Relaxed structures: Ta2AsP

Films of Ta2AsP with (010) faces were cut to different thicknesses. Each has the bulk's composition, and bare surfaces. Indices refer to the conventional cell of the ordered crystal (Imm2). On the tetragonal axes of the simpler crystal in which P and As aren't told apart, (010) is of the type {100}. The in-plane lattice was held at the bulk's, and all atoms relaxed.

The (010) surface of Ta2AsP (Imm2), 5.1 Å film, relaxed in PBEsol (Quantum ESPRESSO):
12
Lattice="11.4487 0 0 0 3.3492 0 0 0 16.3902" pbc="T T F"
P 1.75 0 6.526
As 4.722 1.675 6.503
Ta 11.389 1.675 6.504
Ta 8.765 0 6.593
Ta 5.808 0 8.195
As 10.614 0 8.195
Ta 2.745 1.675 8.195
P 7.771 1.675 8.195
Ta 8.765 0 9.797
P 1.75 0 9.864
As 4.722 1.675 9.888
Ta 11.389 1.675 9.886

The (010) surface of Ta2AsP (Imm2), 6.8 Å film, relaxed in PBEsol (Quantum ESPRESSO):
16
Lattice="11.4487 0 0 0 3.3492 0 0 0 18.0853" pbc="T T F"
As 4.672 1.675 6.235
P 1.651 0 6.479
Ta 11.304 1.675 6.736
Ta 8.867 0 6.764
Ta 5.865 0 7.905
Ta 2.761 1.675 7.998
P 7.767 1.675 8.225
As 10.575 0 8.543
As 4.85 1.675 9.542
P 2.043 0 9.86
Ta 8.486 0 10.087
Ta 0.141 1.675 10.18
Ta 5.58 0 11.349
Ta 3.142 1.675 11.322
P 7.375 1.675 11.606
As 10.396 0 11.85

The (010) surface of Ta2AsP (Imm2), 8.5 Å film, relaxed in PBEsol (Quantum ESPRESSO):
20
Lattice="11.4487 0 0 0 3.3492 0 0 0 19.7804" pbc="T T F"
As 4.745 1.675 6.353
P 1.697 0 6.554
Ta 8.795 0 6.614
Ta 11.32 1.675 6.573
Ta 5.755 0 8.139
Ta 2.828 1.675 8.097
P 7.67 1.675 8.126
As 10.534 0 8.332
P 2.05 0 9.89
Ta 8.47 0 9.89
Ta 0.206 1.675 9.89
As 4.79 1.675 9.89
As 10.534 0 11.448
Ta 5.755 0 11.641
Ta 2.828 1.675 11.683
P 7.67 1.675 11.655
P 1.697 0 13.226
Ta 8.795 0 13.167
Ta 11.32 1.675 13.207
As 4.745 1.675 13.427

The (010) surface of Ta2AsP (Imm2), 10.2 Å film, relaxed in PBEsol (Quantum ESPRESSO):
24
Lattice="11.4487 0 0 0 3.3492 0 0 0 21.4755" pbc="T T F"
As 4.722 1.675 6.317
P 1.666 0 6.496
Ta 11.302 1.675 6.633
Ta 8.772 0 6.71
Ta 5.79 0 8.034
Ta 2.791 1.675 8.016
P 7.704 1.675 8.211
As 10.564 0 8.395
As 4.786 1.675 9.75
P 1.98 0 9.816
Ta 8.548 0 9.978
Ta 0.119 1.675 10.038
Ta 5.843 0 11.438
Ta 2.824 1.675 11.497
As 10.51 0 11.726
P 7.704 1.675 11.66
As 4.839 1.675 13.081
P 1.979 0 13.265
Ta 0.065 1.675 13.441
Ta 8.515 0 13.46
Ta 5.577 0 14.842
Ta 3.048 1.675 14.766
P 7.391 1.675 14.979
As 10.447 0 15.158
